Relaxed structures: LaTlSe2

One point defect at a time was put into LaTlSe2: La vacancy; Tl vacancy; Se-on-Tl antisite. The perfect cell has 28 atoms. Its lattice was held, and the atoms relaxed.

A neutral La vacancy in LaTlSe2 (R-3m), 28-atom cell, relaxed in r2SCAN (VASP):
{"group": "R-3", "cell": {"a": 11.68, "c": 23.006}, "sites": [["La", "18f", 0.05, 0.8068, 0.6662], ["Se", "6c", 0, 0, 0.2632], ["Se", "18f", 0.0459, 0.8075, 0.4051], ["Se", "18f", 0.0542, 0.7928, 0.9212], ["Tl", "3b", 0, 0, 0.5], ["Tl", "18f", 0.0434, 0.812, 0.1667]]}

A neutral La vacancy in LaTlSe2 (R-3m), 28-atom cell, relaxed in PBEsol (GPAW):
{"group": "R-3", "cell": {"a": 11.509, "c": 22.511}, "sites": [["La", "18f", 0.05, 0.807, 0.6664], ["Se", "6c", 0, 0, 0.2613], ["Se", "18f", 0.0464, 0.808, 0.4066], ["Se", "18f", 0.0536, 0.7934, 0.9202], ["Tl", "3b", 0, 0, 0.5], ["Tl", "18f", 0.0447, 0.8123, 0.1663]]}

A neutral Se-on-Tl antisite in LaTlSe2 (R-3m), 28-atom cell, spin-polarized, relaxed in r2SCAN (VASP):
{"group": "R-3", "cell": {"a": 11.68, "c": 23.006}, "sites": [["La", "3a", 0, 0, 0], ["La", "18f", 0.0484, 0.8105, 0.6655], ["Se", "3b", 0, 0, 0.5], ["Se", "6c", 0, 0, 0.2637], ["Se", "18f", 0.0479, 0.8079, 0.4046], ["Se", "18f", 0.0487, 0.8098, 0.9294], ["Tl", "18f", 0.0491, 0.8095, 0.1669]]}

A neutral Se-on-Tl antisite in LaTlSe2 (R-3m), 28-atom cell, spin-polarized, relaxed in PBEsol (GPAW):
{"group": "R-3", "cell": {"a": 11.509, "c": 22.511}, "sites": [["La", "3a", 0, 0, 0], ["La", "18f", 0.048, 0.8103, 0.6653], ["Se", "3b", 0, 0, 0.5], ["Se", "6c", 0, 0, 0.2626], ["Se", "18f", 0.0476, 0.8076, 0.4062], ["Se", "18f", 0.0493, 0.8102, 0.9282], ["Tl", "18f", 0.0487, 0.81, 0.1669]]}
